Relaxed structures: WRu

Films of WRu with (11-20) faces were cut to different thicknesses. Each has the bulk's composition, and bare surfaces. Indices refer to the conventional cell of the ordered crystal (R-3m). On the cubic axes of the simpler crystal in which Ru and W aren't told apart, (11-20) is of the type {110}. The in-plane lattice was held at the bulk's, and all atoms relaxed.

The (11-20) surface of WRu (R-3m), 4.1 Å film, relaxed in PBEsol:
6
Lattice="4.7376 0.0051 0 -1.5986 4.4829 0 0 0 15.7515" pbc="T T F"
W 2.369 0.003 6.68
Ru -0.799 2.241 6.651
Ru 0 0 7.876
W 1.569 2.244 7.876
W 2.369 0.003 9.072
Ru -0.799 2.241 9.101

The (11-20) surface of WRu (R-3m), 5.5 Å film, relaxed in PBEsol:
8
Lattice="4.7376 0.0051 0 -1.5986 4.4829 0 0 0 17.1273" pbc="T T F"
W 2.369 0.003 6.709
Ru -0.799 2.241 6.727
Ru 0 0 7.824
W 1.569 2.244 7.81
W 2.369 0.003 9.317
Ru -0.799 2.241 9.303
Ru 0 0 10.4
W 1.569 2.244 10.418

The (11-20) surface of WRu (R-3m), 6.9 Å film, relaxed in PBEsol:
10
Lattice="4.7376 0.0051 0 -1.5986 4.4829 0 0 0 18.503" pbc="T T F"
W 2.369 0.003 6.647
Ru -0.799 2.241 6.693
W 1.569 2.244 7.807
Ru 0 0 7.869
W 2.369 0.003 9.252
Ru -0.799 2.241 9.252
Ru 0 0 10.634
W 1.569 2.244 10.696
Ru -0.799 2.241 11.81
W 2.369 0.003 11.856

The (11-20) surface of WRu (R-3m), 8.3 Å film, relaxed in PBEsol:
12
Lattice="4.7376 0.0051 0 -1.5986 4.4829 0 0 0 19.8788" pbc="T T F"
W 2.369 0.003 6.656
Ru -0.799 2.241 6.713
W 1.569 2.244 7.808
Ru 0 0 7.857
W 2.369 0.003 9.227
Ru -0.799 2.241 9.267
Ru 0 0 10.612
W 1.569 2.244 10.652
Ru -0.799 2.241 12.022
W 2.369 0.003 12.07
Ru 0 0 13.165
W 1.569 2.244 13.223
